Trigonal Mg3Hg2ZnS6 from first principles

This crystal was derived from Cd3Hg2ZnTe6 (P3m1; itself made from CdTe by substitution) by replacing Cd by Mg, then replacing Te by S.

Method
The geometry is from PBE (VASP, 450 eV cutoff) under symmetry constraints. Single-point runs followed with the hybrid HSE06+D3(BJ) (VASP). Values from rVV10+SOC (our DFT code) follow a separate relaxation.

Computing times, on virtual CPUs of a shared Intel Xeon (Granite Rapids) server
Method | k-points | One run
PBE (VASP) | 7×7×1 | not given
rVV10+SOC (our DFT code) | 7×7×1 | 1.7 min on 2 CPUs
rSCAN (GPAW) | 7×7×1 | not given
HSE06+D3(BJ) (VASP) | 4×4×1 | not given
One run is the wall time to compute the 12-atom cell from scratch, at fixed geometry with those k-points, plus any analysis of its bands, orbitals and charges, which differs between methods.

The formation energy's elemental references include the S8 molecule.

Structure
The crystal is trigonal (P3m1). Its primitive cell in extended XYZ format, in Å:
12
Lattice="4.074 0 0 -2.037 3.5282 0 0 0 19.8995" pbc="T T T"
Zn 0 2.352 0.057
Mg 2.037 1.176 3.164
Mg 2.037 1.176 9.976
Mg 0 2.352 13.209
S 0 2.352 2.418
S 2.037 1.176 5.636
S 0 2.352 9.226
S 2.037 1.176 12.438
S 0 2.352 15.679
S 2.037 1.176 19.275
Hg 0 2.352 6.652
Hg 2.037 1.176 16.693

Mg has 4 S at 2.46 to 2.48 Å; Zn has 4 S at 2.36 to 2.45 Å; Hg has 4 S at 2.56 to 2.58 Å.

Properties
Property | PBE | HSE06+D3(BJ) | rVV10+SOC
Band gap (eV) | 1.00 | 1.97 | 0.79
Formation energy (eV/atom) | −0.865 | n/a | −1.003
Volume per atom (Å³) | 23.84 | n/a | 23.76
Harmonic-mean electron mass (m_e) | 0.158 | n/a | n/a
Harmonic-mean hole mass (m_e) | 0.48 | n/a | n/a

In PBE the gap is direct; the valence edge is mainly S p; the conduction edge is mainly S s and Hg s.

Stability
At 0 K, PBE in our DFT code finds no imaginary vibration at the zone centre.